Relaxed structures: BaRhTeO6

In BaRhTeO6, every Te atom was replaced by S, Se or W. Each began in the structure of BaRhTeO6, and the atoms and the lattice relaxed within its symmetry.

BaRhTeO6 (P312), spin-polarized, relaxed in PBEsol (VASP):
{"group": "P312", "cell": {"a": 5.234, "c": 5.747}, "sites": [["Ba", "1a", 0, 0, 0], ["O", "6l", 0.3797, 0.003, 0.6912], ["Rh", "1d", "1/3", "2/3", 0.5], ["Te", "1f", "2/3", "1/3", 0.5]]}

BaRhTeO6 (P312), spin-polarized, relaxed in optPBE-vdW (VASP):
{"group": "P312", "cell": {"a": 5.312, "c": 5.8}, "sites": [["Ba", "1a", 0, 0, 0], ["O", "6l", 0.3823, 0.0045, 0.6924], ["Rh", "1d", "1/3", "2/3", 0.5], ["Te", "1f", "2/3", "1/3", 0.5]]}

BaRhSO6 (P312), spin-polarized, relaxed in PBEsol (VASP):
{"group": "P312", "cell": {"a": 4.924, "c": 5.652}, "sites": [["Ba", "1a", 0, 0, 0], ["O", "6l", 0.4009, 0.0447, 0.6732], ["Rh", "1d", "1/3", "2/3", 0.5], ["S", "1f", "2/3", "1/3", 0.5]]}

BaRhSO6 (P312), spin-polarized, relaxed in optPBE-vdW (VASP):
{"group": "P312", "cell": {"a": 4.999, "c": 5.71}, "sites": [["Ba", "1a", 0, 0, 0], ["O", "6l", 0.4019, 0.0452, 0.674], ["Rh", "1d", "1/3", "2/3", 0.5], ["S", "1f", "2/3", "1/3", 0.5]]}

BaRhSeO6 (P312), spin-polarized, relaxed in PBEsol (VASP):
{"group": "P312", "cell": {"a": 5.068, "c": 5.735}, "sites": [["Ba", "1a", 0, 0, 0], ["O", "6l", 0.3879, 0.0191, 0.6836], ["Rh", "1d", "1/3", "2/3", 0.5], ["Se", "1f", "2/3", "1/3", 0.5]]}

BaRhSeO6 (P312), spin-polarized, relaxed in optPBE-vdW (VASP):
{"group": "P312", "cell": {"a": 5.148, "c": 5.795}, "sites": [["Ba", "1a", 0, 0, 0], ["O", "6l", 0.3891, 0.0188, 0.6851], ["Rh", "1d", "1/3", "2/3", 0.5], ["Se", "1f", "2/3", "1/3", 0.5]]}

BaRhWO6 (P312), spin-polarized, relaxed in PBEsol (VASP):
{"group": "P312", "cell": {"a": 5.259, "c": 5.614}, "sites": [["Ba", "1a", 0, 0, 0], ["O", "6l", 0.3901, 0.0075, 0.6925], ["Rh", "1d", "1/3", "2/3", 0.5], ["W", "1f", "2/3", "1/3", 0.5]]}

BaRhWO6 (P312), spin-polarized, relaxed in optPBE-vdW (VASP):
{"group": "P312", "cell": {"a": 5.333, "c": 5.669}, "sites": [["Ba", "1a", 0, 0, 0], ["O", "6l", 0.3926, 0.0096, 0.6933], ["Rh", "1d", "1/3", "2/3", 0.5], ["W", "1f", "2/3", "1/3", 0.5]]}

BaRhSeO6 (P312), held on the lattice of BaRhTeO6, spin-polarized, relaxed in r2SCAN (VASP):
{"group": "P312", "cell": {"a": 5.234, "c": 5.805}, "sites": [["Ba", "1a", 0, 0, 0], ["O", "6l", 0.3965, 0.0244, 0.6798], ["Rh", "1d", "1/3", "2/3", 0.5], ["Se", "1f", "2/3", "1/3", 0.5]]}

BaRhSeO6 (P312), held on the lattice of BaRhTeO6, spin-polarized, relaxed in PBEsol (VASP):
{"group": "P312", "cell": {"a": 5.234, "c": 5.747}, "sites": [["Ba", "1a", 0, 0, 0], ["O", "6l", 0.3926, 0.0188, 0.6823], ["Rh", "1d", "1/3", "2/3", 0.5], ["Se", "1f", "2/3", "1/3", 0.5]]}

BaRhSeO6 (P312), held on the lattice of BaRhTeO6, spin-polarized, relaxed in optPBE-vdW (VASP):
{"group": "P312", "cell": {"a": 5.312, "c": 5.799}, "sites": [["Ba", "1a", 0, 0, 0], ["O", "6l", 0.3931, 0.0182, 0.6843], ["Rh", "1d", "1/3", "2/3", 0.5], ["Se", "1f", "2/3", "1/3", 0.5]]}
